Computed properties of RbAgCdTe2 (I-4m2)

This crystal was derived from RbNaCdTe2 (I-4m2) by replacing Na by Ag.

The geometry is from HSE06 (VASP, 450 eV cutoff) under symmetry constraints. Values from r2SCAN (VASP) and the machine-learned potential PET-MAD-S 1.6+D3(BJ) follow a separate relaxation.

Computing times, on virtual CPUs of a shared Intel Xeon server
Method | k-points | One run
HSE06 (VASP) | 5×5×5 | 5.8 min on 12 CPUs
r2SCAN (VASP) | 6×6×6 | 2.1 min on 1 CPU
mBEEF (VASP) | 6×6×6 | 2.4 min on 1 CPU
r2SCAN+D4 (VASP) | 6×6×6 | 3 min on 1 CPU
DD-r2SCANH (VASP) | 3×3×3 | 2.9 min on 1 CPU
PET-MAD-S 1.6+D3(BJ) | n/a | under 1 s on 1 CPU
One run is the wall time to compute the 5-atom cell from scratch, at fixed geometry with those k-points, plus any analysis of its bands, orbitals and charges, which differs between methods. One run of DD-r2SCANH (VASP) leaves out the run for its permittivity. Semilocal runs correct the energies, forces and stresses of HSE06 (VASP) for a coarse k-mesh, and a single run's time leaves them out.

Spin-orbit coupling is left out of the properties listed below, though the crystal holds Te.

Band gap (eV): HSE06 gives 1.65, r2SCAN gives 1.32
Formation energy (eV/atom): HSE06 gives −0.701, r2SCAN gives −0.701, PET-MAD-S 1.6+D3(BJ) gives −0.701
Volume per atom (Å³): HSE06 gives 33.11, r2SCAN gives 32.72, PET-MAD-S 1.6+D3(BJ) gives 31.30
Bulk modulus (GPa): PET-MAD-S 1.6+D3(BJ) gives 25
Harmonic-mean electron mass (m_e): r2SCAN gives 0.173
Harmonic-mean hole mass (m_e): r2SCAN gives 0.95

In HSE06 the gap is indirect. All-electron LDA in the program FLEUR disagrees on the band gap, giving 0.63 eV. BLYP in the program Quantum ESPRESSO disagrees on the band gap, giving 0.85 eV.

At 0 K, PBEsol in the program VASP finds no imaginary vibration at the zone centre.

data_RbAgCdTe2
_symmetry_space_group_name_H-M 'I-4m2'
_symmetry_Int_Tables_number 119
_cell_length_a 4.602
_cell_length_b 4.602
_cell_length_c 15.631
_cell_angle_alpha 90
_cell_angle_beta 90
_cell_angle_gamma 90
loop_
_atom_site_label
_atom_site_fract_x
_atom_site_fract_y
_atom_site_fract_z
Ag1 0 0.5 0.25
Rb1 0 0 0
Cd1 0.5 0 0.25
Te1 0 0 0.3634